In3GaPAs2Sb (Pm)

This crystal was built from In4PAs2Sb (Pmm2; itself made from In2PAs by substitution) by replacing 25% of the In by Ga in an ordered pattern.

VASP relaxed the cell in PBEsol, with PBE PAW potentials (P, Ga_d, As, In_d, Sb), a 450 eV cutoff, Gaussian smearing of 0.02 eV. A copy was also relaxed with the machine-learned potential MACE-MPA-0.

Computing times, on virtual CPUs of a shared server
Method | k-points | One run
PBEsol (VASP) | 6×3×4 | 2.4 min on 1 CPU
r2SCAN (VASP) | 6×3×4 | 5.9 min on 2 CPUs
HSE06 (VASP) | 3×2×2 | 2.9 min on 4 CPUs
MACE-MPA-0 | n/a | under 1 s on 1 CPU
One run is the wall time to compute the 8-atom cell from scratch, at fixed geometry with those k-points, plus any analysis of its bands, orbitals and charges, which differs between methods.

The formation energy's elemental references include orthorhombic P.

The crystal is monoclinic (Pm). Its primitive cell in POSCAR format:
In3GaPAs2Sb
1.0
4.2586 0 0
0 8.5696 0.0121
0 0.0085 6.0259
P As Ga In Sb
1 2 1 3 1
Direct
0 0.0121 0.4892
0.5 0.237 0.0266
0.5 0.7613 0.9895
0 0.2307 0.249
0.5 0.0096 0.7294
0 0.7686 0.245
0.5 0.4921 0.7826
0 0.4886 0.4888

Ga has 2 As at 2.52, 1 P at 2.36 and 1 Sb at 2.64 Å.

Property | PBEsol | MACE-MPA-0
Formation energy (eV/atom) | −0.167 | −0.217
Volume per atom (Å³) | 27.49 | 28.75
Bulk modulus (GPa) | 56 | 53

It has no band gap in PBEsol. The tight-binding model GFN1-xTB has no result, as it failed a test of convergence.

At 0 K, PBEsol finds no imaginary vibration at the zone centre. Its PBEsol energy of mixing from In4PAs2Sb and Ga4PAs2Sb in the Pmm2 structure is +9 meV/atom.